Relaxed structures: Hf3ZrO8

Hydrostatic pressure was applied to Hf3ZrO8. The atoms and the lattice relaxed at each pressure.

Hf3ZrO8 (Pmm2), at 2 GPa, relaxed in PBEsol:
{"group": "Pmm2", "cell": {"a": 3.562, "b": 7.124, "c": 5.143}, "sites": [["Hf", "1d", 0.5, 0.5, 0.5007], ["Hf", "2g", 0, 0.2505, 0], ["O", "1a", 0, 0, 0.2016], ["O", "1a", 0, 0, 0.7041], ["O", "1b", 0, 0.5, 0.2026], ["O", "1b", 0, 0.5, 0.7023], ["O", "2h", 0.5, 0.2509, 0.2968], ["O", "2h", 0.5, 0.2514, 0.7979], ["Zr", "1c", 0.5, 0, 0.4993]]}

Hf3ZrO8 (Pmm2), at 4 GPa, relaxed in PBEsol:
{"group": "Pmm2", "cell": {"a": 3.553, "b": 7.106, "c": 5.12}, "sites": [["Hf", "1d", 0.5, 0.5, 0.5007], ["Hf", "2g", 0, 0.2504, 0], ["O", "1a", 0, 0, 0.2038], ["O", "1a", 0, 0, 0.7063], ["O", "1b", 0, 0.5, 0.2048], ["O", "1b", 0, 0.5, 0.7044], ["O", "2h", 0.5, 0.2509, 0.2946], ["O", "2h", 0.5, 0.2514, 0.7957], ["Zr", "1c", 0.5, 0, 0.4994]]}

Hf3ZrO8 (Pmm2), at 6 GPa, relaxed in PBEsol:
{"group": "Pmm2", "cell": {"a": 3.545, "b": 7.089, "c": 5.098}, "sites": [["Hf", "1d", 0.5, 0.5, 0.5006], ["Hf", "2g", 0, 0.2504, 0], ["O", "1a", 0, 0, 0.2059], ["O", "1a", 0, 0, 0.7083], ["O", "1b", 0, 0.5, 0.2068], ["O", "1b", 0, 0.5, 0.7064], ["O", "2h", 0.5, 0.2508, 0.2926], ["O", "2h", 0.5, 0.2513, 0.7937], ["Zr", "1c", 0.5, 0, 0.4994]]}
